Relaxed structures: RbLiTiF6

In RbLiTiF6, every Ti atom was replaced by Ge, Zr or Hf. Each began in the structure of RbLiTiF6, and the atoms and the lattice relaxed within its symmetry.

RbLiTiF6 (P312), relaxed in PBEsol (VASP):
{"group": "P312", "cell": {"a": 5.245, "c": 5.98}, "sites": [["F", "6l", 0.396, 0.022, 0.3195], ["Li", "1d", "1/3", "2/3", 0.5], ["Rb", "1a", 0, 0, 0], ["Ti", "1f", "2/3", "1/3", 0.5]]}

RbLiTiF6 (P312), relaxed in r2SCAN (VASP):
{"group": "P312", "cell": {"a": 5.203, "c": 6.049}, "sites": [["F", "6l", 0.3931, 0.0191, 0.3217], ["Li", "1d", "1/3", "2/3", 0.5], ["Rb", "1a", 0, 0, 0], ["Ti", "1f", "2/3", "1/3", 0.5]]}

RbLiTiF6 (P312), relaxed in r2SCANh (VASP):
{"group": "P312", "cell": {"a": 5.197, "c": 6.047}, "sites": [["F", "6l", 0.3933, 0.0198, 0.3224], ["Li", "1d", "1/3", "2/3", 0.5], ["Rb", "1a", 0, 0, 0], ["Ti", "1f", "2/3", "1/3", 0.5]]}

RbLiTiF6 (P312), relaxed in HSE06 (VASP):
{"group": "P312", "cell": {"a": 5.273, "c": 6.054}, "sites": [["F", "6l", 0.3979, 0.0243, 0.3226], ["Li", "1d", "1/3", "2/3", 0.5], ["Rb", "1a", 0, 0, 0], ["Ti", "1f", "2/3", "1/3", 0.5]]}

RbLiTiF6 (P312), relaxed in vdW-DF-C09 (SIESTA):
{"group": "P312", "cell": {"a": 5.253, "c": 5.938}, "sites": [["F", "6l", 0.396, 0.0225, 0.3172], ["Li", "1d", "1/3", "2/3", 0.5], ["Rb", "1a", 0, 0, 0], ["Ti", "1f", "2/3", "1/3", 0.5]]}

RbLiGeF6 (P312), relaxed in PBEsol (VASP):
{"group": "P312", "cell": {"a": 5.174, "c": 6.0}, "sites": [["F", "6l", 0.3931, 0.0321, 0.3262], ["Ge", "1f", "2/3", "1/3", 0.5], ["Li", "1d", "1/3", "2/3", 0.5], ["Rb", "1a", 0, 0, 0]]}

RbLiGeF6 (P312), relaxed in r2SCANh (VASP):
{"group": "P312", "cell": {"a": 5.109, "c": 6.067}, "sites": [["F", "6l", 0.3915, 0.0312, 0.3297], ["Ge", "1f", "2/3", "1/3", 0.5], ["Li", "1d", "1/3", "2/3", 0.5], ["Rb", "1a", 0, 0, 0]]}

RbLiZrF6 (P312), relaxed in PBEsol (VASP):
{"group": "P312", "cell": {"a": 5.431, "c": 6.017}, "sites": [["F", "6l", 0.387, 0.0053, 0.3116], ["Li", "1d", "1/3", "2/3", 0.5], ["Rb", "1a", 0, 0, 0], ["Zr", "1f", "2/3", "1/3", 0.5]]}

RbLiZrF6 (P312), relaxed in r2SCAN (VASP):
{"group": "P312", "cell": {"a": 5.399, "c": 6.071}, "sites": [["F", "6l", 0.3846, 0.0022, 0.3134], ["Li", "1d", "1/3", "2/3", 0.5], ["Rb", "1a", 0, 0, 0], ["Zr", "1f", "2/3", "1/3", 0.5]]}

RbLiZrF6 (P312), relaxed in r2SCANh (VASP):
{"group": "P312", "cell": {"a": 5.391, "c": 6.078}, "sites": [["F", "6l", 0.3843, 0.0026, 0.3143], ["Li", "1d", "1/3", "2/3", 0.5], ["Rb", "1a", 0, 0, 0], ["Zr", "1f", "2/3", "1/3", 0.5]]}

RbLiZrF6 (P312), relaxed in HSE06 (VASP):
{"group": "P312", "cell": {"a": 5.465, "c": 6.111}, "sites": [["F", "6l", 0.3883, 0.0073, 0.3153], ["Li", "1d", "1/3", "2/3", 0.5], ["Rb", "1a", 0, 0, 0], ["Zr", "1f", "2/3", "1/3", 0.5]]}

RbLiHfF6 (P312), relaxed in PBEsol (VASP):
{"group": "P312", "cell": {"a": 5.403, "c": 6.021}, "sites": [["F", "6l", 0.3876, 0.0082, 0.3131], ["Hf", "1f", "2/3", "1/3", 0.5], ["Li", "1d", "1/3", "2/3", 0.5], ["Rb", "1a", 0, 0, 0]]}

RbLiHfF6 (P312), relaxed in r2SCAN (VASP):
{"group": "P312", "cell": {"a": 5.364, "c": 6.077}, "sites": [["F", "6l", 0.3855, 0.0056, 0.3153], ["Hf", "1f", "2/3", "1/3", 0.5], ["Li", "1d", "1/3", "2/3", 0.5], ["Rb", "1a", 0, 0, 0]]}

RbLiHfF6 (P312), relaxed in r2SCANh (VASP):
{"group": "P312", "cell": {"a": 5.354, "c": 6.081}, "sites": [["F", "6l", 0.3851, 0.0057, 0.316], ["Hf", "1f", "2/3", "1/3", 0.5], ["Li", "1d", "1/3", "2/3", 0.5], ["Rb", "1a", 0, 0, 0]]}

RbLiHfF6 (P312), relaxed in HSE06 (VASP):
{"group": "P312", "cell": {"a": 5.438, "c": 6.112}, "sites": [["F", "6l", 0.3893, 0.01, 0.3165], ["Hf", "1f", "2/3", "1/3", 0.5], ["Li", "1d", "1/3", "2/3", 0.5], ["Rb", "1a", 0, 0, 0]]}

RbLiHfF6 (P312), relaxed in vdW-DF-C09 (SIESTA):
{"group": "P312", "cell": {"a": 5.43, "c": 5.946}, "sites": [["F", "6l", 0.3883, 0.0075, 0.3092], ["Hf", "1f", "2/3", "1/3", 0.5], ["Li", "1d", "1/3", "2/3", 0.5], ["Rb", "1a", 0, 0, 0]]}

RbLiHfF6 (P312), held on the lattice of RbLiTiF6, relaxed in PBEsol (VASP):
{"group": "P312", "cell": {"a": 5.245, "c": 5.98}, "sites": [["F", "6l", 0.3807, 0.0014, 0.311], ["Hf", "1f", "2/3", "1/3", 0.5], ["Li", "1d", "1/3", "2/3", 0.5], ["Rb", "1a", 0, 0, 0]]}

RbLiHfF6 (P312), held on the lattice of RbLiTiF6, relaxed in r2SCAN (VASP):
{"group": "P312", "cell": {"a": 5.203, "c": 6.049}, "sites": [["F", "6l", 0.001, 0.3787, 0.3136], ["Hf", "1f", "2/3", "1/3", 0.5], ["Li", "1d", "1/3", "2/3", 0.5], ["Rb", "1a", 0, 0, 0]]}

RbLiHfF6 (P312), held on the lattice of RbLiTiF6, relaxed in r2SCANh (VASP):
{"group": "P312", "cell": {"a": 5.197, "c": 6.048}, "sites": [["F", "6l", 0.0008, 0.3783, 0.3142], ["Hf", "1f", "2/3", "1/3", 0.5], ["Li", "1d", "1/3", "2/3", 0.5], ["Rb", "1a", 0, 0, 0]]}

RbLiHfF6 (P312), held on the lattice of RbLiTiF6, relaxed in HSE06 (VASP):
{"group": "P312", "cell": {"a": 5.273, "c": 6.056}, "sites": [["F", "6l", 0.3822, 0.0029, 0.3139], ["Hf", "1f", "2/3", "1/3", 0.5], ["Li", "1d", "1/3", "2/3", 0.5], ["Rb", "1a", 0, 0, 0]]}
